Relaxed structures: Ag3Cu3Sn2

Biaxial strain was applied to Ag3Cu3Sn2 in the (100) plane. Positive strain is tensile. Indices refer to the conventional cell of the ordered crystal (Pm). The atoms and the rest of the lattice relaxed, so that the only stress is the imposed one.

Ag3Cu3Sn2 (Pm), -2% biaxial strain in the (100) plane, relaxed in PBE (VASP):
{"group": "Pm", "cell": {"a": 5.359, "b": 4.506, "c": 5.614, "beta": 91.3}, "sites": [["Ag", "1a", 0.8491, 0, 0.7505], ["Ag", "1b", 0.1308, 0.5, 0.2529], ["Ag", "1b", 0.1742, 0.5, 0.7536], ["Cu", "1a", 0.3061, 0, 0.497], ["Cu", "1a", 0.8338, 0, 0.2494], ["Cu", "1b", 0.6925, 0.5, 0.9959], ["Sn", "1a", 0.3719, 0, 0.0135], ["Sn", "1b", 0.6417, 0.5, 0.4872]]}

Ag3Cu3Sn2 (Pm), -1% biaxial strain in the (100) plane, relaxed in PBE (VASP):
{"group": "Pm", "cell": {"a": 5.281, "b": 4.552, "c": 5.671, "beta": 91.27}, "sites": [["Ag", "1a", 0.8454, 0, 0.7501], ["Ag", "1b", 0.1346, 0.5, 0.2522], ["Ag", "1b", 0.1731, 0.5, 0.7531], ["Cu", "1a", 0.3078, 0, 0.4974], ["Cu", "1a", 0.8368, 0, 0.2493], ["Cu", "1b", 0.6895, 0.5, 0.9969], ["Sn", "1a", 0.3675, 0, 0.0141], ["Sn", "1b", 0.6453, 0.5, 0.487]]}

Ag3Cu3Sn2 (Pm), +1% biaxial strain in the (100) plane, relaxed in PBE (VASP):
{"group": "Pm", "cell": {"a": 5.123, "b": 4.644, "c": 5.786, "beta": 91.21}, "sites": [["Ag", "1a", 0.8401, 0, 0.7496], ["Ag", "1b", 0.1403, 0.5, 0.2494], ["Ag", "1b", 0.1723, 0.5, 0.7517], ["Cu", "1a", 0.3148, 0, 0.497], ["Cu", "1a", 0.8404, 0, 0.2511], ["Cu", "1b", 0.6812, 0.5, 0.999], ["Sn", "1a", 0.3588, 0, 0.0151], ["Sn", "1b", 0.6522, 0.5, 0.4871]]}

Ag3Cu3Sn2 (Pm), +2% biaxial strain in the (100) plane, relaxed in PBE (VASP):
{"group": "Pm", "cell": {"a": 5.054, "b": 4.69, "c": 5.843, "beta": 91.34}, "sites": [["Ag", "1a", 0.8377, 0, 0.7488], ["Ag", "1b", 0.1419, 0.5, 0.2482], ["Ag", "1b", 0.1726, 0.5, 0.7518], ["Cu", "1a", 0.3161, 0, 0.4966], ["Cu", "1a", 0.8427, 0, 0.2518], ["Cu", "1b", 0.6786, 0.5, 0.9993], ["Sn", "1a", 0.3559, 0, 0.0164], ["Sn", "1b", 0.6545, 0.5, 0.487]]}

Ag3Cu3Sn2 (Pm), +2% biaxial strain in the (100) plane, other dimensions held, relaxed in PBE (VASP):
{"group": "Pm", "cell": {"a": 5.202, "b": 4.69, "c": 5.843, "beta": 91.25}, "sites": [["Ag", "1a", 0.8417, 0, 0.7493], ["Ag", "1b", 0.1389, 0.5, 0.2505], ["Ag", "1b", 0.1728, 0.5, 0.7529], ["Cu", "1a", 0.3071, 0, 0.4958], ["Cu", "1a", 0.8414, 0, 0.2501], ["Cu", "1b", 0.6853, 0.5, 0.9989], ["Sn", "1a", 0.3624, 0, 0.0156], ["Sn", "1b", 0.6505, 0.5, 0.487]]}
